Crystal record: MoCu2Al (Fm-3m)

This crystal was built from MoRu2Al (Fm-3m; itself made from NbRu2Al by substitution) by replacing Ru by Cu.

Structure relaxed by PBEsol in our DFT code. Relaxed separately: the machine-learned potential MACE-MPA-0, r2SCAN (our DFT code) and optB88-vdW (VASP).

Computing times, on virtual CPUs of a shared Intel Xeon (Granite Rapids) server
Method | k-points | One run
PBEsol (our DFT code) | 11×11×11 | 37 s on 1 CPU
optB88-vdW (VASP) | 11×11×11 | not given
r2SCAN (our DFT code) | 11×11×11 | 89 s on 1 CPU
MACE-MPA-0 | n/a | under 1 s on 1 CPU
One run is the wall time to compute the 4-atom cell from scratch, at fixed geometry with those k-points, plus any analysis of its bands, orbitals and charges, which differs between methods.

The density of states is a broadened average over interpolated bands, and can be 20% or more from the value at the Fermi level itself. The Fermi velocity is from interpolated bands, which at times puts it 10 to 20% too low. Bulk MoCu2Al was computed with parallel spins. At its relaxed geometry under PBEsol, the lower of two antiparallel starts ends about 30 meV per magnetic atom higher, and no other order was tried.

The crystal is cubic, Fm-3m (No. 225), with a = 5.960 Å. Its sites are Al 4a (0, 0, 0); Mo 4b (0, 0, 1/2); Cu 8c (1/4, 1/4, 1/4).

Property | PBEsol | MACE-MPA-0 | r2SCAN | optB88-vdW
Formation energy (eV/atom) | 0.153 | 0.114 | n/a | 0.157
Spin moment per atom (μB) | 0.29 | n/a | 0.46 | 0.32
Volume per atom (Å³) | 13.23 | 13.53 | n/a | 13.72
Bulk modulus (GPa) | 174 | 171 | n/a | n/a
Density of states at E_F (states/eV per atom) | 0.74 | n/a | 0.55 | 0.72
Shear modulus (GPa) | 26 | 44 | n/a | n/a
Highest phonon at Γ (cm⁻¹) | 271 | 246 | n/a | n/a
Mean Fermi velocity (10⁵ m/s) | 2.4 | n/a | 3.9 | 2.5

It has no band gap in PBEsol, and the states at the Fermi level are mainly Mo d.

At 0 K, PBEsol finds no imaginary vibration at the zone centre, though MACE-MPA-0 finds it unstable, with imaginary vibration in a supercell of 32 atoms (down to 39i cm⁻¹). In PBEsol it is unstable against its elements.